Tetragonal Sc4ZnIn3 from first principles

This crystal was built from Sc4PdIn3 (P4/mmm) by replacing Pd by Zn.

The geometry is from r2SCAN (our DFT code, 500 eV cutoff) under symmetry constraints. Values from the hybrid HSE06 (our DFT code) and PBEsol (our DFT code) follow a separate relaxation.

Computing times, on virtual CPUs of a shared AMD EPYC server
Method | k-points | One run
r2SCAN (our DFT code) | 12×12×3 | 54 s on 1 CPU
r2SCAN (VASP) | 12×12×3 | not given
PBEsol (our DFT code) | 12×12×3 | 35 s on 1 CPU
r2SCAN (our DFT code, second run) | 12×12×3 | 32 s on 1 CPU
HSE06 (our DFT code) | 10×10×3 | 36 s on 8 CPUs
One run is the wall time to compute the 8-atom cell from scratch, at fixed geometry with those k-points, plus any analysis of its bands, orbitals and charges, which differs between methods.

The resistivity is only the part that phonons cause in a perfect, ordered crystal, by the Boltzmann equation with harmonic phonons and no thermal expansion. In tests, half of 74 compounds measured 1.1 to 2 times r2SCAN's value, or 1.2 to 2.1 times PBEsol's, in part from their defects. A quarter measured more, carbides often several times as much, and a few about a third less than was computed. The mean over directions is the inverse of the mean conductivity, and is near a polycrystal's value. HSE06 tends to make a metal's bands too wide and its moments too large, so a GGA is often nearer to measurement.

Tetragonal, P4/mmm (No. 123), with a = 3.377 Å, c = 14.958 Å
Sc 2g (0, 0, 0.1073), 2g (0, 0, 0.3679)
Zn 1c (1/2, 1/2, 0)
In 1d (1/2, 1/2, 1/2), 2h (1/2, 1/2, 0.2362)

At 0 K, PBEsol finds no imaginary vibration in a supercell of 256 atoms, though the machine-learned potential SevenNet-l3i5 finds it unstable, with imaginary vibration in a supercell of 32 atoms (down to 27i cm⁻¹).

Property | Method and value
Formation energy (eV/atom) | r2SCAN gives −0.518, HSE06 gives −0.482, PBEsol gives −0.476
Volume per atom (Å³) | r2SCAN gives 21.33, HSE06 gives 21.43, PBEsol gives 20.68
Resistivity from phonons at 300 K (mean over directions), in μΩ cm | PBEsol gives 25.4
Bulk modulus (GPa) | PBEsol gives 76

It has no band gap in r2SCAN, and the states at the Fermi level are mainly Sc d. It has none in HSE06 either.